Relaxed structures: Ti2GaAl

A uniaxial stress strained Ti2GaAl along [100]. Positive strain is tensile. Indices refer to the conventional cell of the ordered crystal (Pmm2). On the tetragonal axes of the simpler crystal in which Al and Ga aren't told apart, [100] is of the type <100>. The atoms and the rest of the lattice relaxed, so that the only stress is the imposed one.

Ti2GaAl (Pmm2), -1.5% uniaxial strain along [100], relaxed in LDA (GPAW):
{"group": "Pmm2", "cell": {"a": 2.721, "b": 5.527, "c": 11.88}, "sites": [["Al", "1a", 0, 0, 0.3311], ["Al", "1a", 0, 0, 0.6676], ["Al", "1b", 0, 0.5, 0.668], ["Ga", "1a", 0, 0, 0.0013], ["Ga", "1b", 0, 0.5, 0.0009], ["Ga", "1b", 0, 0.5, 0.3311], ["Ti", "2h", 0.5, 0.2498, 0.838], ["Ti", "2h", 0.5, 0.2509, 0.4977], ["Ti", "2h", 0.5, 0.251, 0.1643]]}

Ti2GaAl (Pmm2), +1.5% uniaxial strain along [100], relaxed in LDA (GPAW):
{"group": "Pmm2", "cell": {"a": 2.804, "b": 5.511, "c": 11.721}, "sites": [["Al", "1a", 0, 0, 0.331], ["Al", "1a", 0, 0, 0.6676], ["Al", "1b", 0, 0.5, 0.6681], ["Ga", "1a", 0, 0, 0.0014], ["Ga", "1b", 0, 0.5, 0.0009], ["Ga", "1b", 0, 0.5, 0.331], ["Ti", "2h", 0.5, 0.2497, 0.8384], ["Ti", "2h", 0.5, 0.2511, 0.4974], ["Ti", "2h", 0.5, 0.2512, 0.1642]]}

Ti2GaAl (Pmm2), +3% uniaxial strain along [100], relaxed in LDA (GPAW) (doubtful):
{"group": "Pmm2", "cell": {"a": 2.845, "b": 5.508, "c": 11.625}, "sites": [["Al", "1a", 0, 0, 0.331], ["Al", "1a", 0, 0, 0.6676], ["Al", "1b", 0, 0.5, 0.6681], ["Ga", "1a", 0, 0, 0.0014], ["Ga", "1b", 0, 0.5, 0.0009], ["Ga", "1b", 0, 0.5, 0.331], ["Ti", "2h", 0.5, 0.2497, 0.8384], ["Ti", "2h", 0.5, 0.2512, 0.4974], ["Ti", "2h", 0.5, 0.2514, 0.1642]]}

Ti2GaAl (Pmm2), +3% uniaxial strain along [100], other dimensions held, relaxed in LDA (GPAW):
{"group": "Pmm2", "cell": {"a": 2.845, "b": 5.519, "c": 11.802}, "sites": [["Al", "1a", 0, 0, 0.3308], ["Al", "1a", 0, 0, 0.6676], ["Al", "1b", 0, 0.5, 0.6681], ["Ga", "1a", 0, 0, 0.0014], ["Ga", "1b", 0, 0.5, 0.001], ["Ga", "1b", 0, 0.5, 0.3309], ["Ti", "2h", 0.5, 0.2497, 0.8387], ["Ti", "2h", 0.5, 0.2511, 0.4972], ["Ti", "2h", 0.5, 0.2512, 0.1641]]}
